Relaxed structures: RuNi2AgAl4

The amount of Si in RuNi2AgAl4 was varied, by putting it in place of one Al atom (next to 1 Ag, 6 Al, 4 Ni and 3 Ru) in cells of 32 and 8 atoms. In each cell the atoms and the lattice relaxed.

RuNi2AgAl4 (R-3m), relaxed in PBE+D2 (Quantum ESPRESSO):
{"group": "R-3m", "cell": {"a": 4.186, "c": 20.989}, "sites": [["Ag", "3a", 0, 0, 0], ["Al", "6c", 0, 0, 0.1291], ["Al", "6c", 0, 0, 0.3803], ["Ni", "6c", 0, 0, 0.2473], ["Ru", "3b", 0, 0, 0.5]]}

RuNi2AgAl4 (R-3m), relaxed in r2SCAN (VASP):
{"group": "R-3m", "cell": {"a": 4.188, "c": 20.829}, "sites": [["Ag", "3a", 0, 0, 0], ["Al", "6c", 0, 0, 0.1288], ["Al", "6c", 0, 0, 0.3793], ["Ni", "6c", 0, 0, 0.2478], ["Ru", "3b", 0, 0, 0.5]]}

Si substituting for Al (next to 1 Ag, 6 Al, 4 Ni and 3 Ru) in RuNi2AgAl4 (R-3m), 6.25% Si, relaxed in PBE (VASP):
{"group": "R3m", "cell": {"a": 8.426, "c": 21.075}, "sites": [["Ag", "3a", 0, 0, 0.0019], ["Ag", "9b", 0.0033, 0.5017, 0], ["Al", "3a", 0, 0, 0.3807], ["Al", "3a", 0, 0, 0.6207], ["Al", "3a", 0, 0, 0.871], ["Al", "9b", 0.0023, 0.5012, 0.6196], ["Al", "9b", 0.0029, 0.5014, 0.3785], ["Al", "9b", 0.1672, 0.3344, 0.4622], ["Al", "9b", 0.1683, 0.3367, 0.2052], ["Ni", "3a", 0, 0, 0.2469], ["Ni", "3a", 0, 0, 0.7528], ["Ni", "9b", 0.0084, 0.5042, 0.753], ["Ni", "9b", 0.167, 0.334, 0.5805], ["Ru", "3a", 0, 0, 0.4997], ["Ru", "9b", 0.1706, 0.3413, 0.8322], ["Si", "3a", 0, 0, 0.1333]]}

Si substituting for Al (next to 1 Ag, 6 Al, 4 Ni and 3 Ru) in RuNi2AgAl4 (R-3m), 25% Si, relaxed in PBE (VASP) (doubtful):
8
Lattice="-4.1803 0 0 2.0902 -3.6203 0 0 2.4135 7.0452" pbc="T T T"
Ag 0 0 0.031
Al 0 -2.414 0.925
Ni -2.09 -1.207 1.871
Si 0 0 2.804
Ru 0 -2.414 3.441
Al -2.09 -1.207 4.379
Ni 0 0 5.171
Al -2.09 1.207 6.036

Si substituting for Al (next to 1 Ag, 6 Al, 4 Ni and 3 Ru) in RuNi2AgAl4 (R-3m), 25% Si, relaxed in PBE+D2 (Quantum ESPRESSO):
8
Lattice="-4.1257 0 0 2.0629 -3.573 0 0 2.382 7.0908" pbc="T T T"
Ag 0 0 0.03
Al 0 -2.382 0.967
Ni -2.063 -1.191 1.932
Si 0 0 2.811
Ru 0 -2.382 3.461
Al -2.063 -1.191 4.419
Ni 0 0 5.166
Al -2.063 1.191 6.032

Si substituting for Al (next to 1 Ag, 6 Al, 4 Ni and 3 Ru) in RuNi2AgAl4 (R-3m), 25% Si, relaxed in r2SCAN (VASP):
8
Lattice="-4.1488 0 0 2.0744 -3.5929 0 0 2.3953 6.9519" pbc="T T T"
Ag 0 0 0.036
Al 0 -2.395 0.903
Ni -2.074 -1.198 1.841
Si 0 0 2.758
Ru 0 -2.395 3.399
Al -2.074 -1.198 4.323
Ni 0 0 5.102
Al -2.074 1.198 5.968
